Computed properties of YHfPt6 (Cmmm)

This crystal was derived from YHfPt6 (P4/mmm) by rearranging the Y and Hf atoms into a pattern of space group Cmmm.

Method
Structure relaxed by r2SCAN in the program VASP. Relaxed separately: PBEsol (VASP) and the machine-learned potential MACE-MPA-0.

Computing times, on virtual CPUs of a shared Intel Xeon server
Method | k-points | One run
r2SCAN (VASP) | 6×4×6 | 5.6 min on 16 CPUs
PBEsol (VASP) | 6×4×6 | 3.3 min on 16 CPUs
MACE-MPA-0 | n/a | under 1 s on 1 CPU
One run is the wall time to compute the 24-atom cell from scratch, at fixed geometry with those k-points, plus any analysis of its bands, orbitals and charges, which differs between methods.

The density of states is a broadened average over interpolated bands, and can be 20% or more from the value at the Fermi level itself. The k-mesh alone can make changes of about 3% in the density of states, so its trend here is hardly resolved.

Structure
{"space_group": "Cmmm (No. 65)", "abc_angstrom": [5.721, 17.142, 8.116], "angles": [90, 90, 90], "sites": [["Y", "4i", 0, 0.3317, 0], ["Hf", "2a", 0, 0, 0], ["Hf", "4j", 0, 0.3346, 0.5], ["Y", "2d", 0, 0, 0.5], ["Pt", "4i", 0, 0.1633, 0], ["Pt", "2b", 0, 0.5, 0], ["Pt", "4j", 0, 0.1686, 0.5], ["Pt", "2c", 0, 0.5, 0.5], ["Pt", "8m", 0.25, 0.25, 0.26], ["Pt", "16r", 0.2504, 0.0834, 0.2502]]}

Properties
Property | Method and value
Formation energy (eV/atom) | r2SCAN gives −1.133, PBEsol gives −1.071, MACE-MPA-0 gives −1.060
Volume per atom (Å³) | r2SCAN gives 16.58, PBEsol gives 16.22, MACE-MPA-0 gives 17.01
Bulk modulus (GPa) | MACE-MPA-0 gives 215
Density of states within 0.4 eV of E_F (states/eV per atom) | r2SCAN gives 0.46, PBEsol gives 0.46

It has no band gap in r2SCAN, and the states at the Fermi level are mainly Pt d.

Stability
At 0 K, MACE-MPA-0 finds no imaginary vibration in a supercell of 48 atoms. In r2SCAN another ordering, of space group Cmmm, lies 6 meV/atom lower.